Computed properties of Zr2Co2Ag (P4/mbm)

Zr2Co2Ag was built from Hf2Co2Au (P4/mbm) by replacing Au by Ag, then replacing Hf by Zr.

How was it computed?
r2SCAN: meta-GGA DFT (our DFT code), gave the structure
PBEsol: plane-wave DFT (our DFT code), relaxed for itself
PET-OMat-S: machine-learned potential, relaxed for itself
vdW-DF3-opt2: plane-wave DFT (Quantum ESPRESSO), relaxed for itself

Computing times, on virtual CPUs of a shared AMD EPYC server
Method | k-points | One run
r2SCAN (our DFT code) | 5×5×11 | 67 s on 1 CPU
PBEsol (our DFT code) | 5×5×11 | 41 s on 1 CPU
vdW-DF3-opt2 (Quantum ESPRESSO) | 5×5×11 | not given
r2SCAN+rVV10 (our DFT code) | 5×5×11 | 41 s on 1 CPU
PET-OMat-S | n/a | under 1 s on 1 CPU
One run is the wall time to compute the 10-atom cell from scratch, at fixed geometry with those k-points, plus any analysis of its bands, orbitals and charges, which differs between methods.

The properties listed below are for a state with no moment on Co. vdW-DF3-opt2 is a nonlocal van der Waals functional of the third generation, whose exchange and kernel were fitted together to molecular dimers. The density of states is a broadened average over interpolated bands, and can be 20% or more from the value at the Fermi level itself.

Where are the atoms?
data_Zr2Co2Ag
_symmetry_space_group_name_H-M 'P4/mbm'
_symmetry_Int_Tables_number 127
_cell_length_a 7.179
_cell_length_b 7.179
_cell_length_c 3.137
_cell_angle_alpha 90
_cell_angle_beta 90
_cell_angle_gamma 90
loop_
_atom_site_label
_atom_site_fract_x
_atom_site_fract_y
_atom_site_fract_z
Co1 0.1323 0.3677 0.5
Zr1 0.336 0.164 0
Ag1 0 0 0.5

What is known of its stability?
At 0 K, PBEsol finds no imaginary vibration at the zone centre.

What does the calculation predict?
Property | r2SCAN | PBEsol | PET-OMat-S | vdW-DF3-opt2
Formation energy (eV/atom) | −0.133 | −0.265 | −0.256 | n/a
Volume per atom (Å³) | 16.17 | 15.77 | 16.47 | 15.94
Bulk modulus (GPa) | 146 | 154 | 128 | n/a
Density of states at E_F (states/eV per atom) | 0.77 | 0.94 | n/a | 0.94
Shear modulus (GPa) | 58 | 53 | 45 | n/a
Debye temperature from elasticity (K) | 348 | 332 | 306 | n/a
Highest phonon at Γ (cm⁻¹) | n/a | 229 | 220 | n/a

It has no band gap in r2SCAN, and the states at the Fermi level are mainly Co d and Zr d.